Relaxed structures: Sr2TiNbO6

Biaxial strain was applied to Sr2TiNbO6 in the (110) plane. Positive strain is tensile. Indices refer to the conventional cell of the ordered crystal (P4/mmm). On the cubic axes of the simpler crystal in which Ti and Nb aren't told apart, (110) is of the type {100}. The atoms and the rest of the lattice relaxed, so that the only stress is the imposed one.

Sr2TiNbO6 (P4/mmm), -1.2% biaxial strain in the (110) plane, relaxed in PBEsol (VASP):
{"group": "Cmmm", "cell": {"a": 7.815, "b": 7.964, "c": 3.923}, "sites": [["Nb", "2d", 0, 0, 0.5], ["O", "2a", 0, 0, 0], ["O", "2b", 0, 0.5, 0], ["O", "4h", 0.2484, 0.5, 0.5], ["O", "4j", 0, 0.2509, 0.5], ["Sr", "4e", 0.25, 0.25, 0], ["Ti", "2c", 0, 0.5, 0.5]]}

Sr2TiNbO6 (P4/mmm), +1.2% biaxial strain in the (110) plane, relaxed in PBEsol (VASP):
{"group": "Cmmm", "cell": {"a": 7.86, "b": 8.004, "c": 4.018}, "sites": [["Nb", "2d", 0, 0, 0.5], ["O", "2a", 0, 0, 0], ["O", "2b", 0, 0.5, 0], ["O", "4h", 0.2487, 0.5, 0.5], ["O", "4j", 0, 0.2506, 0.5], ["Sr", "4e", 0.25, 0.25, 0], ["Ti", "2c", 0, 0.5, 0.5]]}

Sr2TiNbO6 (P4/mmm), +2.4% biaxial strain in the (110) plane, relaxed in PBEsol (VASP):
{"group": "Cmmm", "cell": {"a": 7.816, "b": 8.099, "c": 4.066}, "sites": [["Nb", "2d", 0, 0, 0.5], ["O", "2a", 0, 0, 0], ["O", "2b", 0, 0.5, 0], ["O", "4h", 0.2485, 0.5, 0.5], ["O", "4j", 0, 0.2499, 0.5], ["Sr", "4e", 0.25, 0.25, 0], ["Ti", "2c", 0, 0.5, 0.5]]}

Sr2TiNbO6 (P4/mmm), +2.4% biaxial strain in the (110) plane, other dimensions held, relaxed in PBEsol (VASP):
{"group": "Cmmm", "cell": {"a": 7.909, "b": 8.099, "c": 4.066}, "sites": [["Nb", "2d", 0, 0, 0.5], ["O", "2a", 0, 0, 0], ["O", "2b", 0, 0.5, 0], ["O", "4h", 0.249, 0.5, 0.5], ["O", "4j", 0, 0.2499, 0.5], ["Sr", "4e", 0.25, 0.25, 0], ["Ti", "2c", 0, 0.5, 0.5]]}
